Nb2CoAl (F-43m)

Nb2CoAl was built from Cr2CoAl (F-43m; itself made from Mn2CoGa by substitution) by replacing Cr by Nb.

How was it computed?
Structure relaxed by PBE in the program Quantum ESPRESSO. Also run on that structure: LDA (GPAW). Relaxed separately: the machine-learned potential MACE-MPA-0.

Computing times, on virtual CPUs of a shared server
Method | k-points | One run
PBE (Quantum ESPRESSO) | 11×11×11 | 1.7 min on 4 CPUs
LDA (GPAW) | 11×11×11 | not given
MACE-MPA-0 | n/a | under 1 s on 1 CPU
One run is the wall time to compute the 4-atom cell from scratch, at fixed geometry with those k-points, plus any analysis of its bands, orbitals and charges, which differs between methods.

A machine-learned potential finds that this structure, once disturbed, distorts and gains at least 146 meV per atom. The density of states is a broadened average over interpolated bands, and can be 20% or more from the value at the Fermi level itself. The Fermi velocity is from interpolated bands, which at times puts it 10 to 20% too low. Bulk Nb2CoAl was computed with parallel spins. At its relaxed geometry under PBE, one antiparallel start ends about 50 meV per magnetic atom higher, and no other order was tried.

Where are the atoms?
The crystal is cubic (F-43m). Its primitive cell in extended XYZ format, in Å:
4
Lattice="0 3.145 3.145 3.145 0 3.145 3.145 3.145 0" pbc="T T T"
Al 1.573 1.573 1.573
Nb 0 0 0
Nb 4.718 4.718 4.718
Co 3.145 3.145 3.145

What is known of its stability?
At 0 K, MACE-MPA-0 finds it unstable, with imaginary vibration in a supercell of 32 atoms (down to 52i cm⁻¹). In PBE it is unstable against its elements.

What does the calculation predict?
Property | PBE | MACE-MPA-0 | LDA
Formation energy (eV/atom) | 0.036 | −0.017 | n/a
Spin moment per atom (μB) | 0.48 | n/a | 0.00
Volume per atom (Å³) | 15.55 | 15.41 | n/a
Bulk modulus (GPa) | n/a | 158 | n/a
Density of states at E_F (states/eV per atom) | 1.19 | n/a | 1.72
Mean Fermi velocity (10⁵ m/s) | 2.1 | n/a | 2.0

It has no band gap in PBE, and the states at the Fermi level are mainly Nb d and Co d.